Computed properties of Sr3SnTi2O9 (P-3m1)

This crystal was derived from Sr3ZrTi2O9 (P-3m1; itself made from SrTiO3 by substitution) by replacing Zr by Sn.

We optimised the atoms and lattice with plane-wave LDA in Quantum ESPRESSO, keeping the symmetry. We then ran r2SCAN (VASP) and optB86b-vdW (VASP) on the result. For comparison we relaxed it with the machine-learned potential MACE-MPA-0.

Computing times, on virtual CPUs of a shared server
Method | k-points | One run
LDA (Quantum ESPRESSO) | 5×5×4 | 1.9 min on 8 CPUs
optB86b-vdW (VASP) | 5×5×4 | not given
r2SCAN (VASP) | 5×5×4 | not given
MACE-MPA-0 | n/a | under 1 s on 1 CPU
One run is the wall time to compute the 15-atom cell from scratch, at fixed geometry with those k-points, plus any analysis of its bands, orbitals and charges, which differs between methods.

The crystal is trigonal, P-3m1 (No. 164), with a = 5.530 Å, c = 6.786 Å. Its sites are O 6i (0.3407, 0.1704, 0.174), 3f (0, 1/2, 1/2); Ti 2d (2/3, 1/3, 0.337); Sr 2d (1/3, 2/3, 0.173), 1b (0, 0, 1/2); Sn 1a (0, 0, 0). Ti has 6 O at 1.92 to 1.94 Å; Sn has 6 O at 2.01 Å.

Property | Method and value
Band gap (eV) | LDA gives 2.63, r2SCAN gives 3.13, optB86b-vdW gives 2.65
Formation energy (eV/atom) | LDA gives −3.234, MACE-MPA-0 gives −2.975
Volume per atom (Å³) | LDA gives 11.98, MACE-MPA-0 gives 12.74
Bulk modulus (GPa) | MACE-MPA-0 gives 161
Harmonic-mean electron mass (m_e) | optB86b-vdW gives 1.159
Harmonic-mean hole mass (m_e) | optB86b-vdW gives 1.09

In LDA the gap is indirect; the valence edge is mainly O p; the conduction edge is mainly Ti d.

At 0 K, MACE-MPA-0 finds a vibration that is very soft or unstable.